Hexagonal FeNbTe2Se2 from first principles

FeNbTe2Se2 was modelled from FeTaS2Se2 (P-6m2; itself made from MoS2 by substitution) by replacing Ta by Nb, then replacing S by Te.

How was it computed?
The geometry is from rVV10 (our DFT code, 420 eV cutoff) under symmetry constraints. Single-point runs followed with r2SCAN (VASP). Values from optB86b-vdW (VASP) follow a separate relaxation.

Computing times, on virtual CPUs of a shared Intel Xeon (Granite Rapids) server
Method | k-points | One run
rVV10 (our DFT code) | 11×11×3 | 2.3 min on 2 CPUs
optB86b-vdW (VASP) | 11×11×3 | not given
r2SCAN (VASP) | 11×11×3 | not given
One run is the wall time to compute the 6-atom cell from scratch, at fixed geometry with those k-points, plus any analysis of its bands, orbitals and charges, which differs between methods.

The density of states is a broadened average over interpolated bands, and can be 20% or more from the value at the Fermi level itself. Bulk FeNbTe2Se2 was computed with parallel spins. At its relaxed geometry under rVV10, the lower of two antiparallel starts ends within 15 meV per magnetic atom, so the true order is left open. The geometry comes from the rVV10 functional, which tends to make lattice constants too large, by up to about 3%.

What does the calculation predict?
Property | rVV10 | r2SCAN | optB86b-vdW
Formation energy (eV/atom) | −0.217 | n/a | −0.289
Spin moment per atom (μB) | 0.27 | 0.58 | 0.25
Volume per atom (Å³) | 23.92 | n/a | 22.63
Bulk modulus (GPa) | 39 | n/a | n/a
Density of states at E_F (states/eV per atom) | 0.92 | 0.64 | 0.96

It has no band gap in rVV10, and the states at the Fermi level are mainly Nb d and Fe d. The hybrid HSE06 in our DFT code has no result, as its electronic state failed the program's own checks.

What is known of its stability?
At 0 K, rVV10 finds no imaginary vibration at the zone centre.

Where are the atoms?
data_FeNbTe2Se2
_symmetry_space_group_name_H-M 'P-6m2'
_symmetry_Int_Tables_number 187
_cell_length_a 3.58
_cell_length_b 3.58
_cell_length_c 12.935
_cell_angle_alpha 90
_cell_angle_beta 90
_cell_angle_gamma 120
loop_
_atom_site_label
_atom_site_fract_x
_atom_site_fract_y
_atom_site_fract_z
Te1 0.6667 0.3333 0.3521
Fe1 0.6667 0.3333 0
Se1 0.3333 0.6667 0.1082
Nb1 0.3333 0.6667 0.5